Relaxed structures: Ag3In

In Ag3In, one In atom in 8 was replaced by Zn, Sn or Pb. All runs used one cell of 32 atoms, in which the atoms and the lattice relaxed.

Ag3In (C2/m), relaxed in HISS:
{"group": "C2/m", "cell": {"a": 5.934, "b": 5.938, "c": 8.935, "beta": 109.29}, "sites": [["Ag", "4e", 0.25, 0.25, 0], ["Ag", "4h", 0, 0.2497, 0.5], ["Ag", "4i", 0.1238, 0, 0.2473], ["In", "4i", 0.1263, 0.5, 0.2518]]}

Zn substituting for In in Ag3In (C2/m), 1 in 8, relaxed in r2SCAN:
32
Lattice="0.0005 8.3265 0.0051 -8.3265 -0.0005 -0.0051 2.0868 2.0868 8.3636" pbc="T T T"
In -6.249 2.077 2.119
In -2.074 2.077 2.104
Ag -4.159 4.167 2.057
Ag 0 4.167 2.07
In -6.249 6.252 2.104
In -2.072 6.254 2.114
Ag -4.159 8.326 2.07
Ag -0.001 8.325 2.068
Ag 0.001 2.047 4.223
Ag -4.159 2.079 4.182
Ag -6.246 4.167 4.182
Ag -2.071 4.166 4.182
Ag -4.16 6.255 4.182
Ag 0.002 6.285 4.224
Ag -6.279 8.327 4.223
Ag -2.041 8.327 4.224
In -4.16 4.166 6.25
Ag -6.277 2.049 6.289
Ag -2.042 2.048 6.294
In 0.003 4.166 6.255
Ag -6.278 6.284 6.294
Ag -2.041 6.285 6.299
In -4.16 8.329 6.255
Zn 0.003 8.329 6.254
Ag 0.006 6.285 8.333
Ag -2.041 8.332 8.333
Ag 2.053 8.333 8.333
Ag 0.007 10.379 8.333
Ag -2.073 4.167 8.357
Ag 2.083 4.168 8.357
Ag -4.159 6.253 8.357
Ag -4.158 10.409 8.357

Zn substituting for In in Ag3In (C2/m), 1 in 8, relaxed in PBEsol:
32
Lattice="0.0002 8.2397 0.0002 -8.2397 -0.0002 -0.0002 2.0601 2.0601 8.2548" pbc="T T T"
Ag -4.117 4.123 2.031
Ag -0.002 4.122 2.041
Ag -4.117 8.237 2.041
Ag -0.002 8.237 2.035
In -6.186 2.054 2.095
In -2.054 2.053 2.078
In -6.186 6.185 2.078
In -2.053 6.187 2.088
Ag -4.118 2.055 4.129
Ag -6.185 4.122 4.129
Ag -2.053 4.12 4.128
Ag -4.119 6.187 4.128
Ag -0.002 2.024 4.166
Ag -0.001 6.216 4.166
Ag -6.215 8.237 4.166
Ag -2.024 8.239 4.166
Ag -6.212 2.028 6.211
Ag -2.027 2.027 6.214
In -4.12 4.12 6.169
In 0 4.119 6.172
Ag -6.213 6.212 6.214
Ag -2.027 6.213 6.217
In -4.12 8.239 6.172
Zn 0 8.24 6.171
Ag 2.056 4.12 8.247
Ag 0.001 6.213 8.226
Ag -2.026 8.241 8.226
Ag 2.027 8.241 8.221
Ag -4.12 10.296 8.247
Ag 0.001 10.267 8.221
Ag -2.057 4.119 8.251
Ag -4.121 6.183 8.251

Zn substituting for In in Ag3In (C2/m), 1 in 8, relaxed in HSE06:
32
Lattice="0.0001 8.3836 0.0026 -8.3836 -0.0001 -0.0026 2.0985 2.0985 8.4096" pbc="T T T"
In -6.292 2.091 2.13
In -2.089 2.089 2.119
Ag -4.188 4.195 2.069
Ag -0.001 4.195 2.079
In -6.294 6.295 2.119
In -2.086 6.297 2.117
Ag -4.188 8.382 2.079
Ag -0.002 8.382 2.083
Ag -4.19 2.094 4.205
Ag 0 2.066 4.241
Ag -6.29 4.194 4.205
Ag -2.088 4.196 4.204
Ag -4.188 6.295 4.204
Ag -0.002 6.32 4.243
Ag -6.317 8.383 4.241
Ag -2.064 8.381 4.243
Ag -6.317 2.067 6.325
Ag -2.063 2.066 6.329
In -4.191 4.192 6.287
In 0.001 4.192 6.29
Ag -6.318 6.321 6.329
Ag -2.063 6.32 6.335
In -4.191 8.384 6.29
Zn 0.002 8.385 6.287
Ag -2.09 4.193 8.406
Ag 2.095 4.193 8.404
Ag -4.19 6.293 8.406
Ag 0.003 6.319 8.383
Ag -2.064 8.387 8.383
Ag 2.07 8.388 8.38
Ag -4.191 10.478 8.404
Ag 0.005 10.454 8.38

Sn substituting for In in Ag3In (C2/m), 1 in 8, relaxed in r2SCAN:
32
Lattice="0.0028 8.3513 0.0087 -8.3513 -0.0028 -0.0087 2.0972 2.0972 8.4398" pbc="T T T"
Ag -2.089 0.008 0.01
Ag -2.086 4.167 0.017
Ag -8.341 6.26 0.01
Ag -4.182 6.263 0.017
In -6.258 2.09 2.112
In -2.084 2.09 2.127
Ag -4.171 4.178 2.091
Ag 0.003 4.179 2.09
In -6.259 6.264 2.127
In -2.082 6.267 2.139
Ag -4.17 8.352 2.09
Ag 0.006 8.355 2.082
Ag -4.172 2.091 4.217
Ag 0.004 2.099 4.204
Ag -6.257 4.176 4.217
Ag -2.08 4.178 4.227
Ag -4.17 6.268 4.227
Ag 0.004 6.263 4.213
Ag -6.249 8.352 4.204
Ag -2.085 8.353 4.213
Ag -6.254 2.094 6.345
Ag -2.085 2.097 6.348
In -4.17 4.179 6.31
In 0.008 4.179 6.316
Ag -6.251 6.264 6.348
In -4.169 8.356 6.316
Sn 0.007 8.356 6.32
Ag -2.084 6.265 6.358
Ag -4.165 2.096 8.428
Ag -6.253 4.184 8.428
Ag -2.078 4.184 8.436
Ag -4.164 6.27 8.436

Sn substituting for In in Ag3In (C2/m), 1 in 8, relaxed in PBEsol:
32
Lattice="-0.0011 8.2609 0.0103 -8.2609 0.0011 -0.0103 2.0753 2.0753 8.3288" pbc="T T T"
Ag -2.066 0.007 0.007
Ag -2.065 4.124 0.014
Ag -8.255 6.196 0.007
Ag -4.138 6.197 0.014
In -6.192 2.07 2.085
In -2.062 2.068 2.1
Ag -4.127 4.135 2.064
Ag 0.002 4.134 2.063
In -6.194 6.2 2.1
In -2.062 6.2 2.11
Ag -4.129 8.265 2.063
Ag 0.003 8.265 2.059
Ag -4.128 2.071 4.161
Ag 0.004 2.076 4.153
Ag -6.191 4.134 4.161
Ag -2.058 4.135 4.17
Ag -4.127 6.204 4.17
Ag 0.003 6.198 4.16
Ag -6.186 8.266 4.153
Ag -2.064 8.265 4.16
In -4.124 4.138 6.225
In 0.007 4.137 6.232
In -4.125 8.269 6.232
Sn 0.005 8.267 6.236
Ag -6.187 2.075 6.261
Ag -2.061 2.076 6.264
Ag -6.186 6.201 6.264
Ag -2.062 6.2 6.272
Ag -4.119 2.076 8.316
Ag -6.186 4.143 8.316
Ag -2.055 4.142 8.325
Ag -4.12 6.207 8.325

Sn substituting for In in Ag3In (C2/m), 1 in 8, relaxed in HSE06:
32
Lattice="0.0013 8.4037 0.0092 -8.4037 -0.0013 -0.0092 2.1105 2.1105 8.4839" pbc="T T T"
Ag -2.102 0.004 0.008
Ag -2.1 4.197 0.014
Ag -8.399 6.3 0.008
Ag -4.205 6.303 0.014
In -6.297 2.105 2.122
In -2.098 2.104 2.135
Ag -4.197 4.205 2.101
Ag 0.003 4.205 2.101
In -6.298 6.305 2.135
Ag -4.197 8.405 2.101
Ag 0.005 8.407 2.092
In -2.095 6.307 2.154
Ag -4.199 2.105 4.24
Ag 0.004 2.111 4.228
Ag -6.298 4.204 4.24
Ag 0.004 6.305 4.238
Ag -6.292 8.406 4.228
Ag -2.098 8.407 4.238
Ag -2.093 4.205 4.251
Ag -4.198 6.31 4.251
In -4.197 4.206 6.344
Ag -6.297 2.105 6.379
Ag -2.095 2.108 6.38
In 0.008 4.205 6.351
Ag -6.295 6.308 6.38
Ag -2.094 6.308 6.389
In -4.198 8.41 6.351
Sn 0.006 8.409 6.353
Ag -4.19 2.11 8.47
Ag -6.293 4.212 8.47
Ag -2.091 4.212 8.478
Ag -4.191 6.312 8.478

Pb substituting for In in Ag3In (C2/m), 1 in 8, relaxed in r2SCAN:
32
Lattice="0.0024 8.3854 0.0083 -8.3854 -0.0024 -0.0083 2.1054 2.1054 8.445" pbc="T T T"
Ag -6.289 0.001 0.004
Ag -2.092 0.038 0.034
Ag -4.193 2.099 0.001
Ag 0.003 2.096 0.012
Ag -6.284 4.19 0.001
Ag -2.097 4.154 0.034
Ag -8.345 6.291 0.034
Ag -4.229 6.286 0.034
In -6.281 2.102 2.11
In -2.095 2.101 2.144
Ag -4.191 4.192 2.097
Ag 0.007 4.193 2.077
In -6.282 6.288 2.144
In -2.092 6.291 2.106
Ag -4.19 8.39 2.077
Ag 0.009 8.392 2.113
Ag -4.192 2.103 4.22
Ag 0.006 2.141 4.188
Ag -6.28 4.191 4.22
Ag -2.094 4.2 4.216
Ag -4.183 6.289 4.216
Ag -0.004 6.255 4.183
Ag -6.242 8.389 4.188
Ag -2.128 8.379 4.183
In -4.187 4.196 6.318
In 0.007 4.197 6.318
In -4.186 8.39 6.318
Pb 0.005 8.388 6.317
Ag -6.247 2.136 6.363
Ag -2.127 2.139 6.355
Ag -6.244 6.256 6.355
Ag -2.126 6.257 6.355

Pb substituting for In in Ag3In (C2/m), 1 in 8, relaxed in PBEsol:
32
Lattice="-0.0001 8.2783 0.0095 -8.2783 0.0001 -0.0095 2.0791 2.0791 8.3661" pbc="T T T"
Ag -6.209 0.002 0.001
Ag -2.067 0.034 0.03
Ag -4.141 2.073 0.001
Ag 0.002 2.069 0.011
Ag -6.205 4.138 0.001
Ag -2.071 4.105 0.031
Ag -8.244 6.212 0.03
Ag -4.173 6.207 0.031
In -6.202 2.076 2.091
In -2.069 2.075 2.122
Ag -4.138 4.141 2.08
Ag 0.005 4.14 2.06
In -6.204 6.209 2.122
In -2.068 6.21 2.09
Ag -4.139 8.284 2.06
Ag 0.006 8.284 2.092
Ag -0.003 6.18 4.147
Ag -2.099 8.276 4.147
Ag -4.139 2.078 4.181
Ag 0.006 2.111 4.15
Ag -6.2 4.14 4.181
Ag -2.068 4.146 4.178
Ag -4.132 6.211 4.178
Ag -6.168 8.285 4.15
Ag -6.172 2.106 6.301
Ag -2.094 2.109 6.295
In -4.133 4.145 6.258
In 0.007 4.146 6.258
Ag -6.169 6.184 6.295
Ag -2.095 6.183 6.295
In -4.132 8.285 6.258
Pb 0.004 8.282 6.257

Pb substituting for In in Ag3In (C2/m), 1 in 8, relaxed in HISS:
32
Lattice="0.0032 8.4411 0.0083 -8.4411 -0.0032 -0.0083 2.1195 2.1195 8.449" pbc="T T T"
Ag -2.107 0.032 0.03
Ag -4.22 2.112 0
Ag 0.001 2.111 0.01
Ag -6.326 4.218 0
Ag -2.111 4.187 0.029
Ag -8.406 6.331 0.03
Ag -4.251 6.327 0.029
Ag -6.327 8.439 0.01
In -6.323 2.115 2.108
In -2.109 2.115 2.14
Ag -4.218 4.219 2.098
Ag 0.007 4.22 2.078
In -6.323 6.329 2.14
In -2.105 6.333 2.114
Ag -4.218 8.445 2.078
Ag 0.009 8.447 2.109
Ag -4.219 2.116 4.222
Ag 0.007 2.152 4.193
Ag -6.322 4.219 4.222
Ag -2.107 4.225 4.221
Ag -4.213 6.331 4.221
Ag -0.001 6.3 4.192
Ag -6.286 8.445 4.193
Ag -2.138 8.437 4.192
In -4.215 4.223 6.324
In 0.008 4.223 6.324
In -4.215 8.446 6.324
Pb 0.006 8.444 6.323
Ag -6.293 2.145 6.365
Ag -2.136 2.149 6.357
Ag -6.289 6.302 6.357
Ag -2.135 6.303 6.356

Pb substituting for In in Ag3In (C2/m), 1 in 8, relaxed in HSE06:
32
Lattice="0.0029 8.4517 0.0086 -8.4517 -0.0029 -0.0086 2.1224 2.1224 8.467" pbc="T T T"
Ag -2.11 0.034 0.031
Ag -4.225 2.115 0
Ag 0.002 2.113 0.011
Ag -6.334 4.224 0
Ag -2.114 4.191 0.03
Ag -8.415 6.339 0.031
Ag -4.258 6.335 0.03
Ag -6.336 8.45 0.011
In -6.331 2.118 2.113
In -2.111 2.117 2.147
Ag -4.224 4.225 2.102
Ag 0.007 4.225 2.082
In -6.332 6.337 2.147
In -2.108 6.341 2.116
Ag -4.223 8.456 2.082
Ag 0.01 8.458 2.115
Ag -4.225 2.119 4.231
Ag 0.007 2.156 4.202
Ag -6.329 4.224 4.231
Ag -2.11 4.231 4.228
Ag -4.217 6.339 4.228
Ag -0.002 6.308 4.199
Ag -2.141 8.446 4.199
Ag -6.293 8.456 4.202
In -4.219 4.229 6.336
In 0.008 4.229 6.336
In -4.22 8.457 6.336
Pb 0.007 8.455 6.336
Ag -6.299 2.15 6.379
Ag -2.141 2.153 6.371
Ag -6.296 6.307 6.371
Ag -2.14 6.309 6.37
